Computed properties of PtMnSTe (R3m)

This crystal was derived from PtNiSTe (R3m; itself made from NiTe by substitution) by replacing Ni by Mn.

How was it computed?
The geometry is from rev-vdW-DF2 (VASP, 500 eV cutoff) under symmetry constraints.

Computing times, on virtual CPUs of a shared server
Method | k-points | One run
rev-vdW-DF2 (VASP) | 12×12×12 | 4.5 min on 2 CPUs
One run is the wall time to compute the 4-atom cell from scratch, at fixed geometry with those k-points, plus any analysis of its bands, orbitals and charges, which differs between methods.

The density of states is a broadened average over interpolated bands, and can be 20% or more from the value at the Fermi level itself. The formation energy's elemental references include antiferromagnetic fcc Mn and the S8 molecule. The Fermi velocity is from interpolated bands, which at times puts it 10 to 20% too low. Bulk PtMnSTe was computed with parallel spins. At its relaxed geometry under rev-vdW-DF2, the lower of two antiparallel starts ends about 30 meV per magnetic atom higher, and no other order was tried.

Where are the atoms?
data_PtMnSTe
_symmetry_space_group_name_H-M 'R3m'
_symmetry_Int_Tables_number 160
_cell_length_a 3.975
_cell_length_b 3.975
_cell_length_c 18.886
_cell_angle_alpha 90
_cell_angle_beta 90
_cell_angle_gamma 120
loop_
_atom_site_label
_atom_site_fract_x
_atom_site_fract_y
_atom_site_fract_z
S1 0 0 0.7474
Mn1 0 0 0.8642
Te1 0 0 0.266
Pt1 0 0 0.1225

What does the calculation predict?
Property | rev-vdW-DF2
Formation energy (eV/atom) | −0.172
Spin moment per atom (μB) | 0.79
Volume per atom (Å³) | 21.53
Density of states at E_F (states/eV per atom) | 0.44
Mean Fermi velocity (10⁵ m/s) | 4.0

It has no band gap in rev-vdW-DF2, and the states at the Fermi level are mainly Mn d and Pt d.